Relaxed structures: HfVPt2Se8

In HfVPt2Se8, the spins of the V atoms were started parallel, alternating in sign from one plane of V to the next, or absent. Indices refer to the conventional cell of the ordered crystal (P2/m). The atoms, the lattice and the sizes of the moments relaxed in each state.

HfVPt2Se8 (P2/m), spins ferromagnetic, unstable to distortion according to a learned potential, relaxed in rVV10:
{"group": "P2/m", "cell": {"a": 6.345, "b": 3.745, "c": 11.608, "beta": 90.75}, "sites": [["Hf", "1c", 0, 0, 0.5], ["Pt", "1e", 0.5, 0.5, 0], ["Pt", "1h", 0.5, 0.5, 0.5], ["Se", "2m", 0.3316, 0, 0.8801], ["Se", "2m", 0.3487, 0, 0.3695], ["Se", "2n", 0.1648, 0.5, 0.1251], ["Se", "2n", 0.1751, 0.5, 0.638], ["V", "1a", 0, 0, 0]]}

HfVPt2Se8 (P2/m), spins ferromagnetic, unstable to distortion according to a learned potential, relaxed in r2SCAN+D3(BJ)-ATM:
{"group": "P2/m", "cell": {"a": 6.221, "b": 3.679, "c": 11.793, "beta": 90.89}, "sites": [["Hf", "1c", 0, 0, 0.5], ["Pt", "1e", 0.5, 0.5, 0], ["Pt", "1h", 0.5, 0.5, 0.5], ["Se", "2m", 0.3357, 0, 0.8833], ["Se", "2m", 0.3508, 0, 0.3741], ["Se", "2n", 0.1676, 0.5, 0.1213], ["Se", "2n", 0.1783, 0.5, 0.6337], ["V", "1a", 0, 0, 0]]}

HfVPt2Se8 (P2/m), spins alternating (001) planes, relaxed in r2SCAN+D3(BJ):
{"group": "P2/m", "cell": {"a": 6.219, "b": 3.679, "c": 23.267, "beta": 90.95}, "sites": [["Hf", "2m", 0.0007, 0, 0.75], ["Pt", "1e", 0.5, 0.5, 0], ["Pt", "1h", 0.5, 0.5, 0.5], ["Pt", "2n", 0.4996, 0.5, 0.75], ["Se", "2m", 0.3355, 0, 0.4411], ["Se", "2m", 0.3355, 0, 0.9411], ["Se", "2m", 0.3504, 0, 0.6862], ["Se", "2m", 0.3504, 0, 0.1864], ["Se", "2n", 0.1677, 0.5, 0.5614], ["Se", "2n", 0.1677, 0.5, 0.0614], ["Se", "2n", 0.1781, 0.5, 0.8178], ["Se", "2n", 0.1784, 0.5, 0.3176], ["V", "1a", 0, 0, 0], ["V", "1c", 0, 0, 0.5]]}

HfVPt2Se8 (P2/m), spins alternating (001) planes, relaxed in rVV10:
{"group": "P2/m", "cell": {"a": 6.348, "b": 3.745, "c": 23.199, "beta": 90.72}, "sites": [["Hf", "2m", 0.0002, 0, 0.75], ["Pt", "1e", 0.5, 0.5, 0], ["Pt", "1h", 0.5, 0.5, 0.5], ["Pt", "2n", 0.4999, 0.5, 0.75], ["Se", "2m", 0.3316, 0, 0.4401], ["Se", "2m", 0.3316, 0, 0.9401], ["Se", "2m", 0.3487, 0, 0.1847], ["Se", "2m", 0.3487, 0, 0.6847], ["Se", "2n", 0.1648, 0.5, 0.5626], ["Se", "2n", 0.1648, 0.5, 0.0626], ["Se", "2n", 0.1751, 0.5, 0.8191], ["Se", "2n", 0.1751, 0.5, 0.319], ["V", "1a", 0, 0, 0], ["V", "1c", 0, 0, 0.5]]}

HfVPt2Se8 (P2/m), spins alternating (010) planes, relaxed in r2SCAN+D3(BJ):
{"group": "P2/m", "cell": {"a": 6.216, "b": 7.372, "c": 11.611, "beta": 91.07}, "sites": [["Hf", "1c", 0, 0, 0.5], ["Hf", "1f", 0, 0.5, 0.5], ["Pt", "2j", 0.5, 0.2496, 0], ["Pt", "2l", 0.5, 0.25, 0.5], ["Se", "2m", 0.3377, 0, 0.882], ["Se", "2m", 0.3502, 0, 0.3725], ["Se", "2n", 0.3326, 0.5, 0.8823], ["Se", "2n", 0.3503, 0.5, 0.3723], ["Se", "4o", 0.1682, 0.2505, 0.123], ["Se", "4o", 0.1784, 0.25, 0.6355], ["V", "1a", 0, 0, 0], ["V", "1b", 0, 0.5, 0]]}

HfVPt2Se8 (P2/m), spins alternating (010) planes, relaxed in rVV10:
{"group": "P2/m", "cell": {"a": 6.341, "b": 3.748, "c": 11.595, "beta": 90.81}, "sites": [["Hf", "1c", 0, 0, 0.5], ["Pt", "1e", 0.5, 0.5, 0], ["Pt", "1h", 0.5, 0.5, 0.5], ["Se", "2m", 0.3307, 0, 0.8802], ["Se", "2m", 0.3486, 0, 0.3693], ["Se", "2n", 0.1649, 0.5, 0.1253], ["Se", "2n", 0.1752, 0.5, 0.6381], ["V", "1a", 0, 0, 0]]}

HfVPt2Se8 (P2/m), spins alternating (100) planes, relaxed in r2SCAN+D3(BJ):
{"group": "P2/m", "cell": {"a": 6.236, "b": 3.686, "c": 11.538, "beta": 90.93}, "sites": [["Hf", "1c", 0, 0, 0.5], ["Pt", "1e", 0.5, 0.5, 0], ["Pt", "1h", 0.5, 0.5, 0.5], ["Se", "2m", 0.3353, 0, 0.8823], ["Se", "2m", 0.3504, 0, 0.3719], ["Se", "2n", 0.1683, 0.5, 0.1236], ["Se", "2n", 0.1782, 0.5, 0.6361], ["V", "1a", 0, 0, 0]]}

HfVPt2Se8 (P2/m), spins alternating (100) planes, relaxed in rVV10:
{"group": "P2/m", "cell": {"a": 6.355, "b": 3.746, "c": 11.575, "beta": 90.67}, "sites": [["Hf", "1c", 0, 0, 0.5], ["Pt", "1e", 0.5, 0.5, 0], ["Pt", "1h", 0.5, 0.5, 0.5], ["Se", "2m", 0.3311, 0, 0.8803], ["Se", "2m", 0.3489, 0, 0.3693], ["Se", "2n", 0.165, 0.5, 0.1254], ["Se", "2n", 0.1748, 0.5, 0.6383], ["V", "1a", 0, 0, 0]]}

HfVPt2Se8 (P2/m), no spin, relaxed in r2SCAN+D3(BJ):
{"group": "P2/m", "cell": {"a": 6.196, "b": 3.657, "c": 11.8, "beta": 90.76}, "sites": [["Hf", "1c", 0, 0, 0.5], ["Pt", "1e", 0.5, 0.5, 0], ["Pt", "1h", 0.5, 0.5, 0.5], ["Se", "2m", 0.3263, 0, 0.8842], ["Se", "2m", 0.3511, 0, 0.3733], ["Se", "2n", 0.1662, 0.5, 0.1212], ["Se", "2n", 0.1779, 0.5, 0.6341], ["V", "1a", 0, 0, 0]]}

HfVPt2Se8 (P2/m), no spin, relaxed in rVV10:
{"group": "P2/m", "cell": {"a": 6.336, "b": 3.733, "c": 11.657, "beta": 90.65}, "sites": [["Hf", "1c", 0, 0, 0.5], ["Pt", "1e", 0.5, 0.5, 0], ["Pt", "1h", 0.5, 0.5, 0.5], ["Se", "2m", 0.3244, 0, 0.8813], ["Se", "2m", 0.349, 0, 0.3695], ["Se", "2n", 0.1643, 0.5, 0.1246], ["Se", "2n", 0.1751, 0.5, 0.6376], ["V", "1a", 0, 0, 0]]}

HfVPt2Se8 (P2/m), no spin, relaxed in r2SCAN+D3(BJ)-ATM:
{"group": "P2/m", "cell": {"a": 6.203, "b": 3.66, "c": 11.943, "beta": 90.67}, "sites": [["Hf", "1c", 0, 0, 0.5], ["Pt", "1e", 0.5, 0.5, 0], ["Pt", "1h", 0.5, 0.5, 0.5], ["Se", "2m", 0.3268, 0, 0.8854], ["Se", "2m", 0.3516, 0, 0.3748], ["Se", "2n", 0.166, 0.5, 0.1197], ["Se", "2n", 0.1778, 0.5, 0.6325], ["V", "1a", 0, 0, 0]]}
